Relaxed structures: MnPd2Ga

In MnPd2Ga, one Pd atom in 16 was replaced by Zn or Ag. All runs used one cell of 32 atoms, in which the atoms and the lattice relaxed.

MnPd2Ga (P4/mmm), spin-polarized, relaxed in HSE06 (doubtful: it relaxed to a cell whose proportions differ from the given one's by over 8%):
{"group": "P4/mmm", "cell": {"a": 4.159, "c": 3.47}, "sites": [["Ga", "1c", 0.5, 0.5, 0], ["Mn", "1a", 0, 0, 0], ["Pd", "2e", 0, 0.5, 0.5]]}

MnPd2Ga (P4/mmm), spin-polarized, relaxed in HSEsol:
{"group": "P4/mmm", "cell": {"a": 4.091, "c": 3.467}, "sites": [["Ga", "1c", 0.5, 0.5, 0], ["Mn", "1a", 0, 0, 0], ["Pd", "2e", 0, 0.5, 0.5]]}

Zn substituting for Pd in MnPd2Ga (P4/mmm), 1 in 16, spin-polarized, relaxed in PBEsol:
{"group": "Immm", "cell": {"a": 7.887, "b": 7.928, "c": 14.487}, "sites": [["Ga", "8l", 0, 0.2462, 0.3723], ["Ga", "8l", 0, 0.25, 0.1235], ["Mn", "8m", 0.2448, 0.5, 0.3751], ["Mn", "8m", 0.2497, 0, 0.3754], ["Pd", "2a", 0, 0, 0], ["Pd", "2c", 0, 0, 0.5], ["Pd", "2d", 0, 0.5, 0], ["Pd", "4i", 0, 0, 0.2466], ["Pd", "4j", 0, 0.5, 0.248], ["Pd", "8k", 0.25, 0.25, 0.25], ["Pd", "8n", 0.2457, 0.2534, 0.5], ["Zn", "2b", 0, 0.5, 0.5]]}

Ag substituting for Pd in MnPd2Ga (P4/mmm), 1 in 16, spin-polarized, relaxed in PBEsol:
{"group": "Immm", "cell": {"a": 7.915, "b": 7.933, "c": 14.551}, "sites": [["Ag", "2a", 0, 0, 0], ["Ga", "8l", 0, 0.249, 0.3755], ["Ga", "8l", 0, 0.2551, 0.1275], ["Mn", "8m", 0.2477, 0.5, 0.3736], ["Mn", "8m", 0.2488, 0, 0.3751], ["Pd", "2b", 0, 0.5, 0.5], ["Pd", "2c", 0, 0, 0.5], ["Pd", "2d", 0, 0.5, 0], ["Pd", "4i", 0, 0, 0.2493], ["Pd", "4j", 0, 0.5, 0.2505], ["Pd", "8k", 0.25, 0.25, 0.25], ["Pd", "8n", 0.2496, 0.2497, 0]]}
